Relaxed structures: LiCH3S3

One point defect at a time was put into LiCH3S3: H vacancy (site 3 of 3); C vacancy. The perfect cell has 64 atoms. Its lattice was held, and the atoms relaxed.

LiCH3S3 (Pna21), relaxed in PBE+D3(BJ):
{"group": "Pna2_1", "cell": {"a": 11.954, "b": 7.886, "c": 6.01}, "sites": [["C", "4a", 0.2034, 0.9207, 0.7325], ["H", "4a", 0.008, 0.5538, 0.1834], ["H", "4a", 0.0859, 0.3735, 0.9304], ["H", "4a", 0.2255, 0.3975, 0.3439], ["Li", "4a", 0.0723, 0.9176, 0.2448], ["S", "4a", 0.0268, 0.6342, 0.381], ["S", "4a", 0.0762, 0.8895, 0.8466], ["S", "4a", 0.2359, 0.9779, 0.4723]]}

A neutral H vacancy (site 3 of 3) in LiCH3S3 (Pna21), 64-atom cell, spin-polarized, relaxed in PBE+D3(BJ):
63
Lattice="0 7.8858 6.0097 0 -7.8858 6.0097 11.9541 0 0" pbc="T T T"
S 9.207 -0.283 0.388
S 0.968 0.807 1.004
H 3.321 1.09 0.996
Li 11.243 -0.825 1.617
C 2.512 0.82 1.686
H 5.731 -0.327 1.8
S 8.847 -3.948 3.086
S 2.972 0.525 3.266
H 5.242 1.151 3.432
H 10.628 2.331 3.49
H 2.666 -3.182 3.769
S 5.021 -2.897 3.822
S 6.569 1.046 3.782
S 11.907 2.674 3.768
H 2.663 4.423 3.844
S 5.013 4.746 3.805
H 8.861 -0.9 3.908
S 11.227 -1.029 4.009
Li 6.867 -4.332 4.394
Li 6.979 3.418 4.393
C 3.51 -3.286 4.464
C 3.532 4.37 4.511
C 9.682 -0.718 4.613
Li 0.966 0.597 4.645
H 0.033 -4.418 4.938
H 11.557 3.355 4.906
H 6.226 0.485 4.975
S 3.112 -3.777 6.012
S 9.226 -0.204 6.139
S 3.204 3.941 6.102
H 7.026 -1.043 6.433
H 1.104 4.699 6.366
H 0.952 -3.015 6.473
H 6.999 6.956 6.468
S 5.623 6.94 6.604
S 5.687 -1.056 6.75
S 11.726 4.852 6.715
S 6.821 -4.971 6.804
S 11.563 -2.99 6.769
S 6.957 3.279 6.813
H 9.322 3.267 6.88
S 0.931 0.741 7.033
H 3.296 0.87 7.041
Li 5.023 -3.34 7.404
Li 5.096 4.692 7.431
C 8.465 3.482 7.53
Li 11.066 -0.762 7.652
C 2.467 0.624 7.717
H 11.75 -3.73 7.9
H 11.94 4.175 7.883
H 5.945 -0.466 7.951
C 7.48 -4.222 8.094
S 8.663 -3.385 8.801
S 2.895 0.22 9.283
H 5.01 1.127 9.422
H 10.918 2.857 9.442
S 6.364 1.247 9.674
S 0.295 2.799 9.785
S 11.024 -0.905 10.06
H 8.659 -0.741 10.151
Li 0.9 0.587 10.631
C 9.533 -0.639 10.807
H 6.188 0.606 10.867

A neutral C vacancy in LiCH3S3 (Pna21), 64-atom cell, relaxed in PBE+D3(BJ) (doubtful: the result may have an error that comes from the set-up or the analysis):
63
Lattice="0 7.8858 6.0097 0 -7.8858 6.0097 11.9541 0 0" pbc="T T T"
C 2.255 0.854 1.429
Li 11.078 -0.677 1.476
H 1.759 -1.757 1.617
H 5.775 -0.646 1.943
S 2.714 0.258 2.929
S 8.797 3.646 3.101
S 8.635 -3.975 3.177
H 4.941 0.914 3.41
H 10.983 3.175 3.461
S 0.402 3.141 3.637
S 4.841 -3.459 3.805
S 6.256 0.907 3.805
H 8.704 -0.816 3.891
S 11.066 -0.632 3.872
H 2.514 -3.146 4.071
S 4.961 4.72 4.111
Li 6.82 3.251 4.426
Li 6.751 -4.75 4.519
Li 0.913 0.884 4.487
C 9.529 -0.542 4.561
H 11.93 -4.114 4.728
C 3.392 -3.443 4.659
H 0.342 3.955 4.719
H 5.946 0.294 4.983
S 3.723 3.505 5.287
H 2.687 4.365 5.511
S 9.096 -0.122 6.121
S 9.066 7.027 6.159
S 3.088 -3.789 6.267
H 1.037 -2.873 6.416
H 6.708 6.502 6.401
H 7.002 -1.271 6.49
S 11.623 -2.722 6.584
H 3.074 -6.796 6.747
S 5.673 -1.387 6.818
S 5.398 6.687 6.764
S 0.7 -6.754 6.854
S 6.878 -5.033 6.911
H 9.243 -4.805 6.853
S 0.969 1.028 6.887
S 6.888 3.039 6.868
S 0.813 5.464 6.905
H 3.339 0.917 7.009
H 9.23 3.363 6.96
Li 4.897 4.356 7.372
C 8.402 -4.696 7.55
Li 11.096 -0.491 7.452
C 8.344 3.441 7.603
C 2.458 0.795 7.652
Li 5.051 -3.645 7.765
H 11.712 -3.396 7.766
H 0.633 4.537 7.909
H 5.891 -0.694 7.976
S 2.764 0.431 9.253
H 10.719 3.247 9.304
H 4.994 0.882 9.445
S 0.12 3.067 9.573
S 6.355 0.863 9.688
S 11.02 -0.784 9.845
H 8.694 -1.23 9.864
Li 0.697 0.875 10.471
C 9.502 -0.968 10.557
H 6.145 0.224 10.872
